Computed properties of CaRuCdH6 (Cm)

CaRuCdH6 was modelled from BaRuCdH6 (Cm) by replacing Ba by Ca.

Method
Structure relaxed by r2SCAN in our DFT code. Also run on that structure: the hybrid HSE06 (Quantum ESPRESSO).

Computing times, on virtual CPUs of a shared AMD EPYC server
Method | k-points | One run
r2SCAN (our DFT code) | 6×6×5 | 36 s on 1 CPU
MS2 (GPAW) | 6×6×5 | not given
MVS (VASP) | 6×6×5 | not given
HSE06 (Quantum ESPRESSO) | 3×3×3 | not given
DD-PBE0 (VASP) | 3×3×3 | not given
RPA@r2SCAN (VASP) | n/a | not given
HSE06+BSE (VASP) | 8×8×7 | not given
PBEsol+DMFT (w2dynamics) | 8×8×8 | not given
One run is the wall time to compute the 9-atom cell from scratch, at fixed geometry with those k-points, plus any analysis of its bands, orbitals and charges, which differs between methods. One run of DD-PBE0 (VASP) leaves out the run for its permittivity. The time of a method with +BSE in its name includes its semilocal bands and screening, but not the run whose gap it borrows. The RPA's time for a cell covers about twenty starts of its program, on the primitive cell and several k-meshes, which count as one run. DMFT's k-points and times are for primitive cells, which can have fewer atoms, and one run covers its bands and all the iterations of its loop.

An atom moved by 0.9 Å as the cell relaxed, so its bonds may not be those that it was built with. The cell's proportions changed by 79% as it relaxed. To within 0.02 Å, the relaxed crystal has the higher symmetry F-43m. In a test of crystals so near a higher symmetry, about one in twenty had stopped over 1 meV per atom short of its minimum. The HSE06 k-mesh misses a band edge, which was reached by a step of 0.18 eV along the r2SCAN bands.

Properties
Property | r2SCAN | HSE06
Band gap (eV) | 3.08 | 3.90
Formation energy (eV/atom) | −0.378 | n/a
Volume per atom (Å³) | 9.49 | n/a
Mean static permittivity | 20.5 | n/a

In r2SCAN the gap is nearly direct; the valence edge is mainly Ru d; the conduction edge is mainly Ru d and H s. The machine-learned potential PET-OMAD-S+D3(BJ) disagrees on the volume per atom, giving 8.80 Å³. Dynamical mean-field theory (PBEsol+DMFT in w2dynamics; U = 4.7 eV and J = 0.62 eV on Ru d) describes the paramagnet at 600 K. Such results depend on U and J, and a gap is typically 0.6 eV off. The paramagnet is an insulator, whose states are 81% Ru d just below the gap and 25% just above. It has a gap of about 2.9 eV and no large unscreened d moment. Excitons were added by the Bethe-Salpeter equation (HSE06+BSE, in VASP), on r2SCAN bands moved rigidly to the gap of HSE06. In tests, such excitons' binding energies lay 10 to 90% above those of published calculations. The ions are held still. In a polar crystal their screening weakens the real binding, at times severalfold if it is well under 1 eV. The equation's k-mesh and limited bands can put its refractive index 5% off, or 10% near the absorption edge. HSE06's gap is often 1 to 3 eV too narrow in a wide-gap crystal, and about 1 eV in a thin film, which puts the excitons too low by as much, and an index up to 15% too high. In HSE06+BSE, the lowest direct exciton's binding energy is 0.59 eV, the lowest bright exciton's energy is 3.57 eV and the mean refractive index at 589 nm is 2.51. The binding energy counts from the smallest direct gap, and that exciton is dark or weak.

Stability
At 0 K, r2SCAN finds no imaginary vibration at the zone centre, though the machine-learned potential PET-OMAD-S+D3(BJ) finds it unstable, with imaginary vibration at the zone centre (down to 39i cm⁻¹). The RPA's numerical error is about 5 meV per atom in a crystal with a clear gap and 15 in one without, or at times three times that, so it doesn't resolve smaller differences. In RPA@r2SCAN (VASP), at the r2SCAN geometry, this crystal's formation energy from the elements is −0.288 eV/atom.

Structure
The crystal is monoclinic (Cm). Its primitive cell in JSON:
{"lattice_angstrom": [[4.1442, -2.4715, -1.0725], [4.1442, 2.4715, -1.0725], [-1.753, 0.0, 4.6221]], "species": ["H", "H", "H", "H", "H", "H", "Ru", "Cd", "Ca"], "fractional": [[0.0495, 0.0495, 0.3714], [0.5324, 0.5324, 0.8546], [0.0495, 0.5323, 0.8543], [0.5323, 0.0495, 0.8543], [0.0495, 0.5324, 0.3718], [0.5324, 0.0495, 0.3718], [0.2909, 0.2909, 0.613], [0.5408, 0.5408, 0.363], [0.0409, 0.0409, 0.863]]}